Monoclinic Ba2SrGa2AsP3 from first principles

This crystal was built from Ba2SrIn2As4 (C2/m) by replacing 75% of the As by P in an ordered pattern, then replacing In by Ga.

How was it computed?
Structure relaxed by r2SCAN in our DFT code. Relaxed separately: the hybrid HSE06 (our DFT code), PBEsol (our DFT code) and the hybrid r2SCAN50+SOC (our DFT code).

Computing times, on virtual CPUs of a shared Intel Xeon server
Method | k-points | One run
r2SCAN (our DFT code) | 8×5×8 | 3.8 min on 2 CPUs
PBEsol (our DFT code) | 8×5×8 | 4.2 min on 1 CPU
MS1 (VASP) | 8×5×8 | not given
r2SCAN50+SOC (our DFT code) | 4×2×4 | 5.2 min on 16 CPUs
HSE06 (our DFT code) | 8×5×8 | 1.8 min on 12 CPUs
One run is the wall time to compute the 9-atom cell from scratch, at fixed geometry with those k-points, plus any analysis of its bands, orbitals and charges, which differs between methods. Semilocal runs correct the energies, forces and stresses of r2SCAN50+SOC (our DFT code) for a coarse k-mesh, and a single run's time leaves them out.

The formation energy's elemental references include orthorhombic P. r2SCAN50 is a global hybrid on r2SCAN. r2SCAN50 typically makes a semiconductor's gap 2.2 eV too wide.

Where are the atoms?
Monoclinic, Cm (No. 8), with a = 16.031 Å, b = 4.132 Å, c = 7.798 Å, β = 110.7°
P 2a (0.7869, 0, 0.829), 2a (0.2126, 0, 0.166), 2a (0.5291, 0, 0.740)
As 2a (0.4738, 0, 0.266)
Sr 2a (0.0003, 0, 0.996)
Ga 2a (0.6682, 0, 0.971), 2a (0.3297, 0, 0.024)
Ba 2a (0.8721, 0, 0.451), 2a (0.1273, 0, 0.556)

What does the calculation predict?
Method | Band gap (eV) | Formation energy (eV/atom) | Volume per atom (Å³) | Harmonic-mean electron mass (m_e)
r2SCAN | 0.22 | −1.026 | 26.84 | n/a
HSE06 | 0.56 | −0.968 | 26.76 | 0.307
PBEsol | 0.00 | −0.875 | 25.64 | n/a
r2SCAN50+SOC | 2.65 | n/a | 26.52 | n/a

What is known of its stability?
At 0 K, the machine-learned potential SevenNet-0 finds no imaginary vibration in a supercell of 18 atoms.